Relaxed structures: Ba3La4O9

In Ba3La4O9, every La atom was replaced by Sc, Ce, Nd or Bi. Each began in the structure of Ba3La4O9, and the atoms and the lattice relaxed within its symmetry.

Ba3La4O9 (R3), relaxed in PBEsol (VASP):
{"group": "R3", "cell": {"a": 6.302, "c": 26.83}, "sites": [["Ba", "3a", 0, 0, 0.4281], ["Ba", "3a", 0, 0, 0.8279], ["Ba", "3a", 0, 0, 0.9999], ["La", "3a", 0, 0, 0.1308], ["La", "3a", 0, 0, 0.2595], ["La", "3a", 0, 0, 0.5679], ["La", "3a", 0, 0, 0.6949], ["O", "9b", 0.005, 0.4052, 0.4134], ["O", "9b", 0.0097, 0.599, 0.8543], ["O", "9b", 0.0683, 0.7153, 0.2997]]}
